Computed properties of CuAgAu2In2Al2Te8 (C2)

CuAgAu2In2Al2Te8 was derived from Cu2InAlTe4 (I-42m) by replacing 50% of the Cu by Au in an ordered pattern, then replacing 50% of the Cu by Ag in an ordered pattern.

How was it computed?
Our DFT code relaxed the cell in HSE06, with our DFT code's soft PAW datasets, plane waves to 420 eV, Gaussian smearing of 0.02 eV. A copy was also relaxed with r2SCAN (our DFT code).

Computing times, on virtual CPUs of a shared AMD EPYC server
Method | k-points | One run
HSE06 (our DFT code) | 4×4×3 | 1.9 min on 8 CPUs
r2SCAN (our DFT code) | 4×4×3 | 2.5 min on 2 CPUs
r2SCAN+D3(BJ) (our DFT code) | 4×4×3 | 71 s on 2 CPUs
SCAN+rVV10 (VASP) | 4×4×3 | not given
LC-ωPBE (our DFT code) | 2×2×2 | 2 min on 2 CPUs
One run is the wall time to compute the 16-atom cell from scratch, at fixed geometry with those k-points, plus any analysis of its bands, orbitals and charges, which differs between methods. Semilocal runs correct the energies, forces and stresses of LC-ωPBE (our DFT code) for a coarse k-mesh, and a single run's time leaves them out.

Spin-orbit coupling is left out of the properties listed below, though the crystal holds Te.

Where are the atoms?
data_CuAgAu2In2Al2Te8
_symmetry_space_group_name_H-M 'C2'
_symmetry_Int_Tables_number 5
_cell_length_a 8.841
_cell_length_b 12.73
_cell_length_c 8.846
_cell_angle_alpha 90
_cell_angle_beta 90.01
_cell_angle_gamma 90
loop_
_atom_site_label
_atom_site_fract_x
_atom_site_fract_y
_atom_site_fract_z
Al1 0.2486 0.7499 0.2469
Au1 0 0.4904 0.5
Au2 0 0.0092 0
Ag1 0 0.0013 0.5
Cu1 0 0.4988 0
In1 0.2514 0.25 0.2481
Te1 0.0126 0.3775 0.7614
Te2 0.0132 0.876 0.2454
Te3 0.2545 0.1269 0.5133
Te4 0.239 0.6198 0.0122

What is known of its stability?
At 0 K, PBEsol in our DFT code finds no imaginary vibration at the zone centre.

What does the calculation predict?
Method | Band gap (eV) | Formation energy (eV/atom) | Volume per atom (Å³)
HSE06 | 0.72 | −0.401 | 31.11
r2SCAN | 0.28 | −0.347 | 31.04

LC-ωPBE typically makes a semiconductor's gap 4.5 eV too wide. The hybrid LC-ωPBE in our DFT code disagrees on the band gap, giving 5.33 eV. The machine-learned potential PET-OMAD-S disagrees on the formation energy, giving −0.202 eV/atom.